Relaxed structures: Cs2GeCl3I3

In Cs2GeCl3I3, every Ge atom was replaced by Si, Zr or Pb. Each began in the structure of Cs2GeCl3I3, and the atoms and the lattice relaxed within its symmetry.

Cs2GeCl3I3 (R3m), relaxed in PBEsol (ABINIT):
{"group": "R3m", "cell": {"a": 7.872, "c": 18.689}, "sites": [["Cl", "9b", 0.0548, 0.5274, 0.744], ["Cs", "3a", 0, 0, 0.2471], ["Cs", "3a", 0, 0, 0.7519], ["Ge", "3a", 0, 0, 0.0067], ["I", "9b", 0.1685, 0.3371, 0.5875]]}

Cs2SiCl3I3 (R3m), held on the lattice of Cs2GeCl3I3, relaxed in PBEsol (ABINIT):
{"group": "R3m", "cell": {"a": 7.873, "c": 18.685}, "sites": [["Cl", "9b", 0.0654, 0.5327, 0.741], ["Cs", "3a", 0, 0, 0.2469], ["Cs", "3a", 0, 0, 0.7517], ["I", "9b", 0.1735, 0.347, 0.5898], ["Si", "3a", 0, 0, 0.009]]}
